Relaxed structures: Nb2Mo3S7Se3

One point defect at a time was put into a sheet of Nb2Mo3S7Se3: S vacancy (site 6 of 7); Nb-on-Se antisite (site 2 of 3). The perfect cell has 30 atoms. Its lattice was held, and the atoms relaxed.

A sheet of Nb2Mo3S7Se3, relaxed in r2SCAN:
30
Lattice="14.3606 -0.0001 0 -0.7547 6.5412 0 0 0 16.3557" pbc="T T F"
Se 9.462 1.092 6.507
Se 6.423 2.398 6.511
Se 9.085 4.362 6.507
Se 6.046 5.669 6.511
Se 0.764 1.745 6.613
Se 0.386 5.016 6.613
S 3.839 0.443 6.706
S 12.025 3.045 6.695
S 3.462 3.714 6.706
S 11.648 6.315 6.695
Mo 5.714 0.659 8.215
Mo 11.303 1.304 8.232
Mo 8.309 2.616 8.174
Mo 5.337 3.93 8.215
Mo 10.925 4.575 8.232
Mo 7.932 5.886 8.174
Nb 2.767 1.976 8.29
Nb 13.815 3.251 8.307
Nb 2.39 5.247 8.29
Nb 13.437 6.522 8.307
S 9.398 1.084 9.692
S 6.478 2.404 9.707
S 9.021 4.355 9.692
S 6.101 5.675 9.707
S 3.91 0.451 9.829
S 0.801 1.75 9.773
S 11.945 3.035 9.826
S 3.533 3.722 9.829
S 0.423 5.02 9.773
S 11.567 6.306 9.826

A sheet of Nb2Mo3S7Se3, relaxed in PBEsol:
30
Lattice="14.1495 -0.0001 0 -0.7436 6.4449 0 0 0 16.3557" pbc="T T F"
Se 9.324 1.076 6.498
Se 6.329 2.363 6.503
Se 8.952 4.298 6.498
Se 5.958 5.585 6.503
Se 0.748 1.719 6.603
Se 0.377 4.941 6.603
S 3.785 0.437 6.699
S 11.847 2.999 6.692
S 3.413 3.659 6.699
S 11.475 6.222 6.692
Mo 5.632 0.65 8.216
Mo 11.135 1.285 8.233
Mo 8.188 2.577 8.176
Mo 5.26 3.872 8.216
Mo 10.763 4.507 8.233
Mo 7.816 5.8 8.176
Nb 2.721 1.947 8.288
Nb 13.628 3.205 8.308
Nb 2.349 5.169 8.288
Nb 13.256 6.428 8.308
S 9.257 1.068 9.702
S 6.383 2.369 9.716
S 8.886 4.29 9.702
S 6.012 5.592 9.716
S 3.857 0.445 9.832
S 0.782 1.723 9.78
S 11.765 2.99 9.829
S 3.485 3.668 9.832
S 0.41 4.946 9.78
S 11.393 6.213 9.829

A sheet of Nb2Mo3S7Se3, relaxed in r2SCAN+D3(BJ):
30
Lattice="14.3037 0.0002 0 -0.7516 6.5138 0 0 0 16.3557" pbc="T T F"
Se 9.425 1.087 6.503
Se 6.398 2.388 6.509
Se 9.05 4.344 6.503
Se 6.022 5.645 6.509
Se 0.761 1.738 6.611
Se 0.386 4.995 6.611
S 3.824 0.441 6.704
S 11.978 3.032 6.691
S 3.448 3.698 6.704
S 11.602 6.289 6.691
Mo 5.692 0.657 8.215
Mo 11.258 1.299 8.232
Mo 8.277 2.605 8.173
Mo 5.316 3.914 8.215
Mo 10.882 4.556 8.232
Mo 7.901 5.862 8.173
Nb 2.756 1.968 8.29
Nb 13.759 3.238 8.306
Nb 2.38 5.225 8.29
Nb 13.384 6.495 8.306
S 9.361 1.08 9.695
S 6.453 2.395 9.71
S 8.985 4.337 9.695
S 6.078 5.652 9.71
S 3.894 0.449 9.831
S 0.797 1.742 9.775
S 11.897 3.023 9.829
S 3.519 3.706 9.831
S 0.421 4.999 9.775
S 11.521 6.28 9.829

A neutral S vacancy (site 6 of 7) in a sheet of Nb2Mo3S7Se3, 30-atom cell, relaxed in r2SCAN:
29
Lattice="14.3606 -0.0001 0 -0.7547 6.5412 0 0 0 16.3557" pbc="T T F"
Se 9.423 1.087 6.502
Se 9.027 4.356 6.502
Se 0.883 1.738 6.568
Se 6.301 2.346 6.587
S 12.037 3.047 6.649
Se 0.501 5.05 6.567
Se 5.916 5.692 6.589
S 3.474 3.715 6.75
S 11.677 6.317 6.666
Mo 11.312 1.313 8.186
Mo 8.281 2.605 8.181
Nb 13.883 3.26 8.222
Mo 10.931 4.567 8.184
Mo 7.903 5.89 8.182
Mo 5.634 0.651 8.344
Nb 2.817 1.928 8.298
Mo 5.311 3.926 8.293
Nb 2.426 5.305 8.297
Nb 13.509 6.529 8.261
S 9.419 1.087 9.665
S 0.804 1.759 9.739
S 9.035 4.356 9.664
S 0.429 5.011 9.74
S 6.476 2.389 9.775
S 11.992 3.043 9.756
S 3.464 3.714 9.84
S 6.095 5.69 9.774
S 11.603 6.308 9.752
S 3.851 0.444 9.931

A neutral S vacancy (site 6 of 7) in a sheet of Nb2Mo3S7Se3, 30-atom cell, relaxed in PBEsol:
29
Lattice="14.1495 -0.0001 0 -0.7436 6.4449 0 0 0 16.3557" pbc="T T F"
Se 9.283 1.071 6.498
Se 8.893 4.292 6.495
Se 0.862 1.711 6.551
Se 6.214 2.314 6.583
S 11.852 3.001 6.646
Se 0.485 4.974 6.55
Se 5.834 5.608 6.584
S 3.423 3.661 6.744
S 11.498 6.224 6.664
Mo 11.143 1.292 8.19
Mo 8.16 2.571 8.186
Nb 13.687 3.212 8.215
Mo 10.765 4.501 8.187
Mo 7.789 5.8 8.188
Nb 2.765 1.899 8.287
Mo 5.232 3.869 8.299
Nb 2.38 5.225 8.287
Nb 13.335 6.435 8.257
Mo 5.564 0.643 8.351
S 9.278 1.071 9.682
S 0.791 1.734 9.74
S 8.902 4.292 9.683
S 0.422 4.937 9.741
S 6.387 2.357 9.79
S 11.816 2.998 9.759
S 3.405 3.658 9.839
S 6.012 5.605 9.79
S 11.432 6.215 9.752
S 3.798 0.438 9.926

A neutral S vacancy (site 6 of 7) in a sheet of Nb2Mo3S7Se3, 30-atom cell, relaxed in r2SCAN+D3(BJ):
29
Lattice="14.3037 0.0002 0 -0.7516 6.5138 0 0 0 16.3557" pbc="T T F"
Se 9.389 1.083 6.493
Se 8.994 4.338 6.493
Se 0.882 1.73 6.576
Se 6.28 2.336 6.576
S 11.988 3.035 6.644
Se 0.502 5.03 6.575
Se 5.897 5.669 6.578
S 3.463 3.7 6.743
S 11.626 6.291 6.659
Mo 11.267 1.31 8.185
Mo 8.249 2.595 8.174
Nb 13.816 3.245 8.228
Mo 10.886 4.547 8.183
Mo 7.873 5.866 8.176
Mo 5.615 0.649 8.334
Nb 2.805 1.932 8.305
Mo 5.294 3.91 8.287
Nb 2.419 5.27 8.304
Nb 13.439 6.501 8.264
S 9.378 1.083 9.67
S 0.802 1.751 9.746
S 8.996 4.337 9.669
S 0.429 4.991 9.746
S 6.455 2.378 9.775
S 11.937 3.03 9.763
S 6.075 5.668 9.774
S 11.547 6.281 9.76
S 3.837 0.443 9.929
S 3.463 3.7 9.853

A neutral Nb-on-Se antisite (site 2 of 3) in a sheet of Nb2Mo3S7Se3, 30-atom cell, relaxed in r2SCAN:
30
Lattice="14.3606 -0.0001 0 -0.7547 6.5412 0 0 0 16.3557" pbc="T T F"
Nb 9.731 1.607 6.514
Se 0.722 1.702 6.495
Se 9.079 4.314 6.544
Se 0.306 4.984 6.494
Se 6.161 5.719 6.513
S 3.854 0.423 6.635
Se 6.557 2.331 6.55
S 3.533 3.7 6.604
S 11.878 2.945 6.705
S 11.416 6.341 6.766
Mo 5.702 0.63 8.193
Nb 2.741 1.987 8.173
Nb 13.864 3.212 8.22
Mo 5.374 3.917 8.179
Nb 2.365 5.187 8.16
Nb 13.428 6.506 8.217
Mo 10.88 4.531 8.295
Mo 8.003 5.954 8.251
Mo 8.308 2.618 8.394
Mo 11.283 1.306 8.484
S 3.832 0.412 9.718
S 0.781 1.712 9.69
S 3.514 3.708 9.729
S 0.401 4.996 9.672
S 6.085 5.668 9.689
S 6.358 2.358 9.76
S 9.043 4.408 9.822
S 9.369 1.075 9.922
S 12.038 3.091 9.884
S 11.639 6.223 9.879

A neutral Nb-on-Se antisite (site 2 of 3) in a sheet of Nb2Mo3S7Se3, 30-atom cell, relaxed in PBEsol:
30
Lattice="14.1495 -0.0001 0 -0.7436 6.4449 0 0 0 16.3557" pbc="T T F"
Nb 9.589 1.583 6.511
Se 0.708 1.681 6.479
Se 6.475 2.292 6.538
Se 8.942 4.25 6.54
Se 0.301 4.911 6.48
Se 6.075 5.634 6.504
S 3.812 0.419 6.618
S 3.482 3.643 6.599
S 11.703 2.9 6.716
S 11.227 6.257 6.772
Mo 5.624 0.62 8.193
Nb 2.693 1.94 8.164
Nb 13.672 3.17 8.218
Mo 5.298 3.856 8.173
Nb 2.321 5.126 8.151
Nb 13.25 6.412 8.21
Mo 10.711 4.463 8.303
Mo 7.888 5.862 8.256
Mo 8.186 2.579 8.401
Mo 11.11 1.29 8.498
S 3.783 0.406 9.721
S 0.766 1.688 9.692
S 3.46 3.652 9.719
S 0.396 4.924 9.674
S 5.995 5.577 9.696
S 6.256 2.325 9.77
S 8.902 4.346 9.841
S 9.22 1.051 9.938
S 11.862 3.054 9.894
S 11.476 6.131 9.882

A neutral Nb-on-Se antisite (site 2 of 3) in a sheet of Nb2Mo3S7Se3, 30-atom cell, relaxed in r2SCAN+D3(BJ):
30
Lattice="14.3037 0.0002 0 -0.7516 6.5138 0 0 0 16.3557" pbc="T T F"
Nb 9.691 1.588 6.51
Se 0.717 1.696 6.491
Se 6.535 2.321 6.547
Se 9.043 4.294 6.545
Se 0.303 4.964 6.49
Se 6.141 5.697 6.512
S 3.838 0.422 6.633
S 3.522 3.685 6.595
S 11.832 2.934 6.706
S 11.363 6.317 6.762
Mo 5.681 0.628 8.193
Nb 2.73 1.985 8.169
Nb 13.81 3.2 8.219
Mo 5.354 3.901 8.177
Nb 2.356 5.16 8.157
Nb 13.371 6.481 8.213
Mo 10.836 4.513 8.299
Mo 7.974 5.93 8.256
Mo 8.278 2.604 8.395
Mo 11.236 1.302 8.486
S 3.813 0.411 9.714
S 0.776 1.703 9.69
S 3.501 3.694 9.732
S 0.4 4.979 9.671
S 6.06 5.644 9.693
S 6.333 2.349 9.763
S 9.007 4.387 9.829
S 9.332 1.07 9.93
S 11.994 3.08 9.889
S 11.594 6.2 9.884
